Relaxed structures: PbTiO3

Hydrostatic pressure was applied to PbTiO3. The atoms and the lattice relaxed at each pressure.

PbTiO3 (P4mm), at 4 GPa, relaxed in PBE (GPAW):
{"group": "P4mm", "cell": {"a": 3.892, "c": 4.206}, "sites": [["O", "1b", 0.5, 0.5, 0.0021], ["O", "2c", 0, 0.5, 0.4965], ["Pb", "1a", 0, 0, 0.1161], ["Ti", "1b", 0.5, 0.5, 0.579]]}

PbTiO3 (P4mm), at 12 GPa, relaxed in PBE (GPAW):
{"group": "P4mm", "cell": {"a": 3.876, "c": 3.953}, "sites": [["O", "1b", 0.5, 0.5, 0.0242], ["O", "2c", 0, 0.5, 0.5105], ["Pb", "1a", 0, 0, 0.0825], ["Ti", "1b", 0.5, 0.5, 0.5626]]}
